Relaxed structures: LuVO4

In LuVO4, one Lu atom in 4 was replaced by Dy or Ta. All runs used one cell of 24 atoms, in which the atoms and the lattice relaxed.

LuVO4 (I41/a), relaxed in PBEsol:
{"group": "I4_1/a", "origin": 2, "cell": {"a": 4.954, "c": 10.94}, "sites": [["Lu", "4a", 0, 0.25, 0.125], ["O", "16f", 0.1507, 0.0068, 0.2933], ["V", "4b", 0, 0.25, 0.625]]}

Dy substituting for Lu in LuVO4 (I41/a), 1 in 4, spin-polarized, relaxed in PBEsol:
24
Lattice="-2.4844 -2.4839 5.4948 2.4844 2.4839 5.4948 -4.9682 4.9672 0" pbc="T T T"
V -2.491 2.49 0
O -1.223 1.723 0.883
O -3.768 3.223 0.896
Lu -4.968 2.483 2.748
V -2.484 4.967 2.748
Dy 0 2.484 2.752
O -3.23 3.685 3.634
O -1.757 1.262 3.663
O -4.233 1.282 4.605
O 0.766 1.262 4.605
O -5.703 3.685 4.605
O -0.766 3.705 4.605
Lu -7.445 2.478 5.495
Lu -2.492 2.489 5.495
V -4.961 4.961 5.495
O -1.261 0.76 6.377
O -3.684 4.228 6.391
O -3.712 1.75 7.322
O -6.225 3.216 7.322
O 1.287 1.744 7.357
O -1.286 3.223 7.357
V 0 2.484 8.241
O -4.222 3.765 9.129
O -0.727 1.221 9.158

Dy substituting for Lu in LuVO4 (I41/a), 1 in 4, spin-polarized, relaxed in r2SCAN:
24
Lattice="-2.4924 -2.492 5.527 2.4924 2.492 5.527 -4.9856 4.9848 0" pbc="T T T"
O -1.236 1.729 0.876
O -3.777 3.237 0.9
Lu -4.985 2.493 2.765
V -2.493 4.985 2.766
O -1.765 1.265 3.674
O -3.238 3.703 3.651
O -4.25 1.283 4.637
O 0.773 1.256 4.641
O -5.721 3.702 4.637
O -0.773 3.728 4.641
Lu -7.472 2.488 5.527
Lu -2.499 2.497 5.527
V -4.975 4.977 5.527
V -0.011 4.993 5.527
O -1.256 0.764 6.403
O -3.701 4.24 6.427
O -3.726 1.758 7.377
O 1.287 1.753 7.406
O -6.245 3.227 7.377
O -1.287 3.231 7.406
Dy -2.493 0 8.289
V 0 2.492 8.288
O -0.728 1.227 9.201
O -4.24 3.774 9.178

Ta substituting for Lu in LuVO4 (I41/a), 1 in 4, spin-polarized, relaxed in PBEsol:
24
Lattice="-2.4074 -2.3137 5.325 2.4074 2.3137 5.325 -5.1775 4.99 0" pbc="T T T"
V -2.594 2.446 0.17
O -3.783 3.537 0.944
O -1.204 1.635 0.96
Ta -0.091 2.404 2.684
Lu -5.087 2.586 2.682
O -1.682 1.376 3.417
O -3.352 3.723 3.546
O 0.622 1.277 4.434
O -0.804 3.532 4.434
O -4.268 1.3 4.454
O -5.906 3.872 4.454
Lu -2.406 -2.291 5.298
Lu -2.59 2.472 5.298
V 0.006 0.049 5.495
O -1.384 0.86 6.285
O -3.984 3.948 6.269
O 1.165 1.394 6.981
O -1.346 3.415 6.981
O -3.6 1.614 7.259
O -6.574 3.557 7.259
V -0.091 2.404 7.742
V -5.087 2.586 7.817
O -0.907 1.119 8.742
O -4.414 3.762 8.871

Ta substituting for Lu in LuVO4 (I41/a), 1 in 4, spin-polarized, relaxed in r2SCAN:
24
Lattice="-2.4592 -2.4428 5.4035 2.4592 2.4428 5.4035 -4.9723 4.9389 0" pbc="T T T"
V -2.462 2.467 0.025
O -1.156 1.723 0.899
O -3.641 3.356 0.925
Lu -4.959 2.483 2.714
O -1.569 1.438 3.441
O -3.289 3.674 3.629
O -4.093 1.2 4.494
O 0.694 1.288 4.517
O -0.721 3.624 4.517
O -5.825 3.765 4.494
V -0.024 0.003 5.428
Lu 2.436 2.431 5.395
Lu -2.463 2.481 5.395
O -1.33 0.746 6.303
O -3.817 4.052 6.329
O 1.258 1.612 7.17
O -1.285 3.3 7.17
O -3.506 1.56 7.366
O -6.412 3.406 7.366
V -0.013 2.456 8.042
Ta -2.473 0.013 8.098
V -4.959 2.483 8.091
O -0.917 1.031 8.844
O -4.169 3.735 9.033
